Relaxed structures: Cu2CdGeSe4

Films of Cu2CdGeSe4 with (100) faces were cut to different thicknesses. Each has the bulk's composition, and bare surfaces. The in-plane lattice was held at the bulk's, and all atoms relaxed.

The (100) surface of Cu2CdGeSe4 (I-42m), 5.7 Å film, relaxed in PBEsol (VASP):
16
Lattice="11.0303 0 0 0 5.739 0 0 0 18.5417" pbc="T T F"
Se 1.339 1.439 6.386
Se 9.692 4.3 6.386
Ge 0 2.87 7.598
Cu 2.081 0.092 8.075
Cu 8.949 5.647 8.075
Cd 5.515 2.87 8.691
Se 3.937 1.006 9.283
Se 9.452 1.863 9.258
Se 1.578 3.876 9.258
Se 7.093 4.733 9.283
Cd 0 0 9.851
Cu 7.596 2.778 10.467
Cu 3.434 2.961 10.467
Ge 5.515 0 10.944
Se 6.854 1.43 12.156
Se 4.177 4.309 12.156

The (100) surface of Cu2CdGeSe4 (I-42m), 8.6 Å film, relaxed in PBEsol (VASP):
24
Lattice="11.0303 0 0 0 5.739 0 0 0 21.4097" pbc="T T F"
Se 1.482 1.673 6.342
Se 9.549 4.066 6.342
Ge 0 2.87 7.658
Cu 1.885 0.203 7.979
Cu 9.145 5.536 7.979
Cd 5.515 2.87 8.841
Se 3.807 1.112 9.244
Se 9.57 1.645 9.233
Se 1.46 4.094 9.233
Se 7.224 4.627 9.244
Cd 0 0 10.705
Ge 5.515 0 10.705
Cu 2.992 2.87 10.705
Cu 8.039 2.87 10.705
Se 7.224 1.112 12.166
Se 1.46 1.645 12.176
Se 9.57 4.094 12.176
Se 3.807 4.627 12.166
Cd 5.515 2.87 12.568
Cu 9.145 0.203 13.431
Cu 1.885 5.536 13.431
Ge 0 2.87 13.751
Se 9.549 1.673 15.067
Se 1.482 4.066 15.067

The (100) surface of Cu2CdGeSe4 (I-42m), 11.5 Å film, relaxed in PBEsol (VASP):
32
Lattice="11.0303 0 0 0 5.739 0 0 0 24.2778" pbc="T T F"
Se 1.479 1.623 6.349
Se 9.551 4.116 6.349
Ge 0 2.87 7.615
Cu 1.905 0.171 8
Cu 9.125 5.568 8
Cd 5.515 2.87 9.08
Se 9.558 1.705 9.22
Se 1.472 4.034 9.22
Se 3.878 0.993 9.266
Se 7.152 4.746 9.266
Cd 0 0 10.553
Cu 2.93 2.726 10.637
Cu 8.1 3.014 10.637
Ge 5.515 0 10.834
Se 7.046 1.436 12.085
Se 3.984 4.303 12.085
Se 1.531 1.434 12.192
Se 9.499 4.305 12.192
Ge 0 2.87 13.444
Cu 8.446 0.144 13.641
Cu 2.585 5.595 13.641
Cd 5.515 2.87 13.725
Se 9.393 1.877 15.012
Se 1.637 3.863 15.012
Se 4.043 1.165 15.058
Se 6.987 4.574 15.058
Cd 0 0 15.198
Cu 7.421 2.698 16.278
Cu 3.61 3.041 16.278
Ge 5.515 0 16.663
Se 6.994 1.246 17.929
Se 4.036 4.493 17.929

The (100) surface of Cu2CdGeSe4 (I-42m), 14.3 Å film, relaxed in PBEsol (VASP):
40
Lattice="11.0303 0 0 0 5.739 0 0 0 27.1458" pbc="T T F"
Se 1.514 1.682 6.34
Se 9.517 4.057 6.34
Ge 0 2.87 7.624
Cu 1.891 0.192 7.964
Cu 9.14 5.547 7.964
Cd 5.515 2.87 9.012
Se 9.592 1.65 9.221
Se 1.439 4.089 9.221
Se 3.85 1.026 9.252
Se 7.181 4.713 9.252
Cu 2.898 2.773 10.613
Cu 8.132 2.966 10.613
Cd 0 0 10.679
Ge 5.515 0 10.772
Se 7.053 1.382 12.055
Se 3.977 4.357 12.055
Se 1.517 1.549 12.221
Se 9.513 4.19 12.221
Cu 2.702 0 13.573
Cu 8.328 0 13.573
Ge 0 2.87 13.573
Cd 5.515 2.87 13.573
Se 9.513 1.549 14.925
Se 1.517 4.19 14.925
Se 3.977 1.382 15.091
Se 7.053 4.357 15.091
Ge 5.515 0 16.373
Cd 0 0 16.467
Cu 8.132 2.773 16.533
Cu 2.898 2.966 16.533
Se 7.181 1.026 17.894
Se 1.439 1.65 17.925
Se 9.592 4.089 17.925
Se 3.85 4.713 17.894
Cd 5.515 2.87 18.134
Cu 9.14 0.192 19.182
Cu 1.891 5.547 19.182
Ge 0 2.87 19.522
Se 9.517 1.682 20.806
Se 1.514 4.057 20.806
